Relaxed structures: Ti3Ir2CoGa2Al

In Ti3Ir2CoGa2Al, a fraction x of the Ga atoms was replaced by In. Every composition used one cell of 9 atoms with 2 of these sites, and the atoms and the lattice relaxed.

Ti3Ir2CoGa2Al (Amm2), spin-polarized, relaxed in PBEsol (VASP):
{"group": "Amm2", "cell": {"a": 2.929, "b": 12.339, "c": 7.097}, "sites": [["Al", "2b", 0.5, 0, 0.3523], ["Co", "2a", 0, 0, 0.6252], ["Ga", "4e", 0.5, 0.1378, 0.7612], ["Ir", "4e", 0.5, 0.1645, 0.1275], ["Ti", "2a", 0, 0, 0.9993], ["Ti", "4d", 0, 0.1913, 0.437]]}
